Crystal record: Ca3Ta2O3Te4 (P63)

This crystal was derived from Ba3V2O3S4 (P63) by replacing V by Ta, then replacing Ba by Ca, then replacing S by Te.

Structure relaxed by PBEsol in our DFT code. Relaxed separately: the hybrid HSE06 (our DFT code) and the machine-learned potential SevenNet-l3i5.

Computing times, on virtual CPUs of a shared AMD EPYC server
Method | k-points | One run
PBEsol (our DFT code) | 4×4×5 | 90 s on 1 CPU
OFR2 (VASP) | 4×4×5 | not given
r2SCAN (our DFT code) | 4×4×5 | 58 s on 2 CPUs
HSE06 (our DFT code) | 4×4×5 | 2 min on 16 CPUs
HSE12s (our DFT code) | 4×4×5 | 1.7 min on 16 CPUs
SevenNet-l3i5 | n/a | under 1 s on 1 CPU
One run is the wall time to compute the 24-atom cell from scratch, at fixed geometry with those k-points, plus any analysis of its bands, orbitals and charges, which differs between methods.

PBEsol: This metal's shear constants change too much with the k-mesh or smearing to give. HSE06 tends to make a metal's bands too wide and its moments too large, so a GGA is often nearer to measurement. The density of states is a broadened average over interpolated bands, and can be 20% or more from the value at the Fermi level itself. A review of the runs doubts the density of states, as the average over energy may be far from the value at the Fermi level itself, and can even change the other way.

Property | Method and value
Formation energy (eV/atom) | PBEsol gives −1.726, HSE06 gives −1.806, SevenNet-l3i5 gives −1.711
Volume per atom (Å³) | PBEsol gives 22.38, HSE06 gives 23.23, SevenNet-l3i5 gives 23.89
Bulk modulus (GPa) | PBEsol gives 54, SevenNet-l3i5 gives 41
Density of states within 0.4 eV of E_F (states/eV per atom) | PBEsol gives 0.32, HSE06 gives 0.26

It has no band gap in PBEsol, and the states at the Fermi level are mainly Ta d. It has none in HSE06 or HSE12s either.

At 0 K, PBEsol finds it unstable, with imaginary vibration at the zone centre (down to 83i cm⁻¹).

data_Ca3Ta2O3Te4
_symmetry_space_group_name_H-M 'P63'
_symmetry_Int_Tables_number 173
_cell_length_a 10.156
_cell_length_b 10.156
_cell_length_c 6.013
_cell_angle_alpha 90
_cell_angle_beta 90
_cell_angle_gamma 120
loop_
_atom_site_label
_atom_site_fract_x
_atom_site_fract_y
_atom_site_fract_z
O1 0.5546 0.1311 0.2424
Te1 0.3333 0.6667 0.2206
Te2 0.2475 0.2272 0.0142
Ta1 0 0 0.2655
Ta2 0.6667 0.3333 0.1622
Ca1 0.0241 0.378 0.0064